Relaxed structures: TaNb5N6

The amount of Bi in TaNb5N6 was varied, by putting it in place of one Nb atom (site 1 of 3) in cells of 48 and 12 atoms. In each cell the atoms and the lattice relaxed.

Bi substituting for Nb (site 1 of 3) in TaNb5N6 (R32), 5% Bi, relaxed in r2SCAN (VASP):
{"group": "R32", "cell": {"a": 10.264, "c": 17.411}, "sites": [["Bi", "3a", 0, 0, 0], ["N", "18f", 0.0001, 0.1645, 0.4163], ["N", "18f", 0.0002, 0.6654, 0.416], ["N", "18f", 0.0005, 0.1792, 0.9083], ["N", "18f", 0.0011, 0.1684, 0.7488], ["Nb", "6c", 0, 0, 0.1692], ["Nb", "6c", 0, 0, 0.3333], ["Nb", "9d", 0, 0.5006, 0], ["Nb", "18f", 0.001, 0.5004, 0.3327], ["Nb", "18f", 0.0016, 0.5003, 0.1656], ["Ta", "3b", 0, 0, 0.5], ["Ta", "9e", 0, 0.4987, 0.5]]}

Bi substituting for Nb (site 1 of 3) in TaNb5N6 (R32), 5% Bi, relaxed in PBE (VASP):
{"group": "R32", "cell": {"a": 10.296, "c": 17.445}, "sites": [["Bi", "3a", 0, 0, 0], ["N", "18f", 0.0002, 0.1646, 0.4164], ["N", "18f", 0.0002, 0.1796, 0.9083], ["N", "18f", 0.0004, 0.6657, 0.416], ["N", "18f", 0.001, 0.1682, 0.7489], ["Nb", "6c", 0, 0, 0.1691], ["Nb", "6c", 0, 0, 0.3332], ["Nb", "9d", 0, 0.5006, 0], ["Nb", "18f", 0.0011, 0.5005, 0.3327], ["Nb", "18f", 0.0017, 0.5004, 0.1656], ["Ta", "3b", 0, 0, 0.5], ["Ta", "9e", 0, 0.4988, 0.5]]}

Bi substituting for Nb (site 1 of 3) in TaNb5N6 (R32), 20% Bi, relaxed in r2SCAN (VASP):
{"group": "R32", "cell": {"a": 5.226, "c": 17.701}, "sites": [["Bi", "3a", 0, 0, 0], ["N", "18f", 0.0026, 0.6417, 0.09], ["Nb", "6c", 0, 0, 0.1672], ["Nb", "6c", 0, 0, 0.3326], ["Ta", "3b", 0, 0, 0.5]]}

Bi substituting for Nb (site 1 of 3) in TaNb5N6 (R32), 20% Bi, relaxed in PBE (VASP):
{"group": "R32", "cell": {"a": 5.247, "c": 17.753}, "sites": [["Bi", "3a", 0, 0, 0], ["N", "18f", 0.002, 0.6405, 0.0901], ["Nb", "6c", 0, 0, 0.1671], ["Nb", "6c", 0, 0, 0.3326], ["Ta", "3b", 0, 0, 0.5]]}
